Crystal record: CdSn2Se2Te (I4/mmm)

CdSn2Se2Te was built from PbSn2Se2Te (Cmc21) by replacing Pb by Ge, then replacing Ge by Cd.

The geometry is from PBEsol (VASP, 500 eV cutoff) under symmetry constraints. Values from the machine-learned potential PET-OMat-S follow a separate relaxation.

Computing times, on virtual CPUs of a shared Intel Xeon server
Method | k-points | One run
PBEsol (VASP) | 9×9×9 | not given
OFR2 (VASP) | 9×9×9 | not given
r2SCAN (GPAW) | 9×9×9 | 21 min on 8 CPUs
HSE06 (VASP) | 5×5×5 | not given
HSE12s (VASP) | 5×5×5 | not given
PET-OMat-S | n/a | under 1 s on 1 CPU
One run is the wall time to compute the 6-atom cell from scratch, at fixed geometry with those k-points, plus any analysis of its bands, orbitals and charges, which differs between methods.

A machine-learned potential finds that this structure, once disturbed, distorts and gains at least 22 meV per atom. The density of states is a broadened average over interpolated bands, and can be 20% or more from the value at the Fermi level itself.

The crystal is tetragonal (I4/mmm). Its primitive cell in POSCAR format:
CdSn2Se2Te
1.0
0 2.9671 -2.9672
0 -2.9671 -2.9672
-9.0581 -2.9671 0
Se Sn Te Cd
2 2 1 1
Direct
0.5821 0.414 0.6681
0.914 0.0821 0.3319
0.0769 0.919 0.6579
0.419 0.5769 0.3421
0.248 0.748 0
0.7481 0.2481 0

Property | Method and value
Formation energy (eV/atom) | PBEsol gives −0.379, PET-OMat-S gives −0.388
Volume per atom (Å³) | PBEsol gives 26.58, PET-OMat-S gives 28.26
Bulk modulus (GPa) | PET-OMat-S gives 44
Density of states at E_F (states/eV per atom) | PBEsol gives 0.23

It has no band gap in PBEsol.

At 0 K, PET-OMat-S finds it unstable, with imaginary vibration at the zone centre (down to 47i cm⁻¹).